Relaxed structures: GaBN2

A uniaxial stress strained GaBN2 along [110]. Positive strain is tensile. Indices refer to the conventional cell of the ordered crystal (P-4m2). The atoms and the rest of the lattice relaxed, so that the only stress is the imposed one.

GaBN2 (P-4m2), relaxed in SCAN+rVV10 (VASP):
{"group": "P-4m2", "cell": {"a": 2.814, "c": 4.213}, "sites": [["B", "1a", 0, 0, 0], ["Ga", "1c", 0.5, 0.5, 0.5], ["N", "2g", 0, 0.5, 0.1997]]}

GaBN2 (P-4m2), -1% uniaxial strain along [110], relaxed in HSE06 (VASP):
{"group": "C222", "cell": {"a": 3.942, "b": 3.993, "c": 4.218}, "sites": [["B", "2a", 0, 0, 0], ["Ga", "2c", 0, 0.5, 0.5], ["N", "4k", 0.25, 0.25, 0.1998]]}

GaBN2 (P-4m2), -1% uniaxial strain along [110], relaxed in PBEsol (VASP):
{"group": "C222", "cell": {"a": 3.941, "b": 3.994, "c": 4.229}, "sites": [["B", "2a", 0, 0, 0], ["Ga", "2c", 0, 0.5, 0.5], ["N", "4k", 0.25, 0.25, 0.1988]]}

GaBN2 (P-4m2), -1% uniaxial strain along [110], relaxed in r2SCAN (VASP):
{"group": "C222", "cell": {"a": 3.954, "b": 4.006, "c": 4.237}, "sites": [["B", "2a", 0, 0, 0], ["Ga", "2c", 0, 0.5, 0.5], ["N", "4k", 0.25, 0.25, 0.1997]]}

GaBN2 (P-4m2), -1% uniaxial strain along [110], relaxed in SCAN+rVV10 (VASP):
{"group": "C222", "cell": {"a": 3.939, "b": 3.993, "c": 4.225}, "sites": [["B", "2a", 0, 0, 0], ["Ga", "2c", 0, 0.5, 0.5], ["N", "4k", 0.25, 0.25, 0.1996]]}

GaBN2 (P-4m2), +1% uniaxial strain along [110], relaxed in HSE06 (VASP):
{"group": "C222", "cell": {"a": 3.967, "b": 4.022, "c": 4.199}, "sites": [["B", "2a", 0, 0, 0], ["Ga", "2c", 0, 0.5, 0.5], ["N", "4k", 0.25, 0.25, 0.8]]}

GaBN2 (P-4m2), +1% uniaxial strain along [110], relaxed in PBEsol (VASP):
{"group": "C222", "cell": {"a": 3.968, "b": 4.021, "c": 4.21}, "sites": [["B", "2a", 0, 0, 0], ["Ga", "2c", 0, 0.5, 0.5], ["N", "4k", 0.25, 0.25, 0.801]]}

GaBN2 (P-4m2), +1% uniaxial strain along [110], relaxed in r2SCAN (VASP):
{"group": "C222", "cell": {"a": 3.981, "b": 4.034, "c": 4.218}, "sites": [["B", "2a", 0, 0, 0], ["Ga", "2c", 0, 0.5, 0.5], ["N", "4k", 0.25, 0.25, 0.8001]]}

GaBN2 (P-4m2), +1% uniaxial strain along [110], relaxed in SCAN+rVV10 (VASP):
{"group": "C222", "cell": {"a": 3.969, "b": 4.019, "c": 4.203}, "sites": [["B", "2a", 0, 0, 0], ["Ga", "2c", 0, 0.5, 0.5], ["N", "4k", 0.25, 0.25, 0.8002]]}

GaBN2 (P-4m2), +2% uniaxial strain along [110], relaxed in HSE06 (VASP):
{"group": "C222", "cell": {"a": 3.956, "b": 4.062, "c": 4.191}, "sites": [["B", "2a", 0, 0, 0], ["Ga", "2c", 0, 0.5, 0.5], ["N", "4k", 0.25, 0.25, 0.7998]]}

GaBN2 (P-4m2), +2% uniaxial strain along [110], relaxed in PBEsol (VASP):
{"group": "C222", "cell": {"a": 3.955, "b": 4.06, "c": 4.2}, "sites": [["B", "2a", 0, 0, 0], ["Ga", "2c", 0, 0.5, 0.5], ["N", "4k", 0.25, 0.25, 0.8009]]}

GaBN2 (P-4m2), +2% uniaxial strain along [110], relaxed in r2SCAN (VASP):
{"group": "C222", "cell": {"a": 3.968, "b": 4.073, "c": 4.209}, "sites": [["B", "2a", 0, 0, 0], ["Ga", "2c", 0, 0.5, 0.5], ["N", "4k", 0.25, 0.25, 0.7999]]}

GaBN2 (P-4m2), +2% uniaxial strain along [110], relaxed in SCAN+rVV10 (VASP):
{"group": "C222", "cell": {"a": 3.956, "b": 4.058, "c": 4.195}, "sites": [["B", "2a", 0, 0, 0], ["Ga", "2c", 0, 0.5, 0.5], ["N", "4k", 0.25, 0.25, 0.8001]]}

GaBN2 (P-4m2), +2% uniaxial strain along [110], other dimensions held, relaxed in HSE06 (VASP):
{"group": "C222", "cell": {"a": 3.982, "b": 4.062, "c": 4.209}, "sites": [["B", "2a", 0, 0, 0], ["Ga", "2c", 0, 0.5, 0.5], ["N", "4k", 0.25, 0.25, 0.7996]]}

GaBN2 (P-4m2), +2% uniaxial strain along [110], other dimensions held, relaxed in PBEsol (VASP):
{"group": "C222", "cell": {"a": 3.981, "b": 4.06, "c": 4.219}, "sites": [["B", "2a", 0, 0, 0], ["Ga", "2c", 0, 0.5, 0.5], ["N", "4k", 0.25, 0.25, 0.8007]]}

GaBN2 (P-4m2), +2% uniaxial strain along [110], other dimensions held, relaxed in r2SCAN (VASP):
{"group": "C222", "cell": {"a": 3.994, "b": 4.073, "c": 4.227}, "sites": [["B", "2a", 0, 0, 0], ["Ga", "2c", 0, 0.5, 0.5], ["N", "4k", 0.25, 0.25, 0.7997]]}

GaBN2 (P-4m2), +2% uniaxial strain along [110], other dimensions held, relaxed in SCAN+rVV10 (VASP):
{"group": "C222", "cell": {"a": 3.979, "b": 4.058, "c": 4.216}, "sites": [["B", "2a", 0, 0, 0], ["Ga", "2c", 0, 0.5, 0.5], ["N", "4k", 0.25, 0.25, 0.7999]]}
